Relaxed structures: Ti4AlN3

In Ti4AlN3, every Ti atom was replaced by Zr or Hf. Each began in the structure of Ti4AlN3, and the atoms and the lattice relaxed within its symmetry.

Zr4AlN3 (P63/mmc), relaxed in PBE (VASP):
{"group": "P6_3/mmc", "cell": {"a": 3.247, "c": 25.064}, "sites": [["Al", "2c", "1/3", "2/3", 0.25], ["N", "2a", 0, 0, 0], ["N", "4f", "1/3", "2/3", 0.6059], ["Zr", "4e", 0, 0, 0.1571], ["Zr", "4f", "1/3", "2/3", 0.0546]]}

Hf4AlN3 (P63/mmc), relaxed in PBE (VASP):
{"group": "P6_3/mmc", "cell": {"a": 3.196, "c": 24.814}, "sites": [["Al", "2c", "1/3", "2/3", 0.25], ["Hf", "4e", 0, 0, 0.1575], ["Hf", "4f", "1/3", "2/3", 0.0547], ["N", "2a", 0, 0, 0], ["N", "4f", "1/3", "2/3", 0.6052]]}

Hf4AlN3 (P63/mmc), held on the lattice of Ti4AlN3, relaxed in PBE (VASP):
{"group": "P6_3/mmc", "cell": {"a": 2.995, "c": 23.473}, "sites": [["Al", "2c", "1/3", "2/3", 0.25], ["Hf", "4e", 0, 0, 0.1618], ["Hf", "4f", "1/3", "2/3", 0.0558], ["N", "2a", 0, 0, 0], ["N", "4f", "1/3", "2/3", 0.6086]]}
